Trigonal Co4O3S3 from first principles

This crystal was built from Fe4O3S3 (R32; itself made from Fe2O3 by substitution) by replacing Fe by Co.

Method
VASP relaxed the cell in PBE, with PBE PAW potentials (O, S, Co), a 520 eV cutoff, Gaussian smearing of 0.1 eV. That geometry also served for PBE+U (GPAW; U = 3.3 eV on Co 3d, U = 4.0 eV on Fe 3d), r2SCAN (GPAW) and all-electron LDA (VWN) (FLEUR).

Computing times, on virtual CPUs of a shared server
Method | k-points | One run
PBE (VASP) | 7×7×7 | not given
PBE+U (GPAW) | 7×7×7 | 5.8 min on 2 CPUs
LDA (VWN) (FLEUR) | 7×7×7 | not given
r2SCAN (GPAW) | 7×7×7 | 4.9 min on 8 CPUs
One run is the wall time to compute the 10-atom cell from scratch, at fixed geometry with those k-points, plus any analysis of its bands, orbitals and charges, which differs between methods.

The properties listed below are for a state with no moment on Co. The formation energy's elemental references include the S8 molecule.

Structure
The crystal is trigonal, R32 (No. 155, hexagonal axes), with a = 5.265 Å, c = 14.150 Å. Its sites are O 9d (0, 0.2929, 0); S 9e (0, 0.6952, 1/2); Co 6c (0, 0, 0.0913), 6c (0, 0, 0.3944).

Properties
Property | Method and value
Band gap (eV) | PBE gives 0.40, PBE+U gives 1.27, r2SCAN gives 0.88, LDA (VWN) gives 0.30
Formation energy (eV/atom) | PBE gives −0.608
Volume per atom (Å³) | PBE gives 11.32

In PBE the gap is indirect; the valence edge is mainly Co d; the conduction edge is mainly Co d. Local-orbital vdW-DF2 in the program SIESTA disagrees on the volume per atom, giving 12.45 Å³. The machine-learned potential SevenNet-l3i5 has no result, as it relaxes the parent to another structure.